Relaxed structures: Ge9Si

In Ge9Si, one Si atom in 5 was replaced by Al or In. All runs used one cell of 50 atoms, in which the atoms and the lattice relaxed.

Al substituting for Si in Ge9Si (I-4m2), 1 in 5, relaxed in PBEsol:
{"group": "I-4", "cell": {"a": 8.941, "c": 28.256}, "sites": [["Al", "2d", 0, 0.5, 0.75], ["Ge", "2b", 0, 0, 0.5], ["Ge", "4e", 0, 0, 0.1002], ["Ge", "4e", 0, 0, 0.2981], ["Ge", "4f", 0, 0.5, 0.1514], ["Ge", "4f", 0, 0.5, 0.5507], ["Ge", "8g", 0.0986, 0.1986, 0.849], ["Ge", "8g", 0.0986, 0.7, 0.3994], ["Ge", "8g", 0.0995, 0.6996, 0.6014], ["Ge", "8g", 0.0998, 0.6997, 0], ["Ge", "8g", 0.1006, 0.2004, 0.0503], ["Ge", "8g", 0.1014, 0.1998, 0.4496], ["Ge", "8g", 0.1021, 0.7045, 0.7986], ["Ge", "8g", 0.1022, 0.1996, 0.6512], ["Ge", "8g", 0.1033, 0.6991, 0.2019], ["Si", "8g", 0.0968, 0.1998, 0.2493]]}

In substituting for Si in Ge9Si (I-4m2), 1 in 5, relaxed in PBEsol:
{"group": "I-4", "cell": {"a": 8.963, "c": 28.319}, "sites": [["Ge", "2d", 0, 0.5, 0.75], ["Ge", "4e", 0, 0, 0.1995], ["Ge", "4e", 0, 0, 0.4013], ["Ge", "4f", 0, 0.5, 0.1506], ["Ge", "4f", 0, 0.5, 0.5481], ["Ge", "8g", 0.0974, 0.1996, 0.6499], ["Ge", "8g", 0.0993, 0.1993, 0.8512], ["Ge", "8g", 0.0995, 0.697, 0.0997], ["Ge", "8g", 0.0998, 0.1998, 0.25], ["Ge", "8g", 0.1011, 0.7007, 0.3001], ["Ge", "8g", 0.1022, 0.6998, 0.6998], ["Ge", "8g", 0.1027, 0.6977, 0.9006], ["Ge", "8g", 0.1048, 0.1983, 0.4519], ["Ge", "8g", 0.1063, 0.2132, 0.0508], ["In", "2a", 0, 0, 0], ["Si", "8g", 0.0939, 0.7004, 0.4993]]}
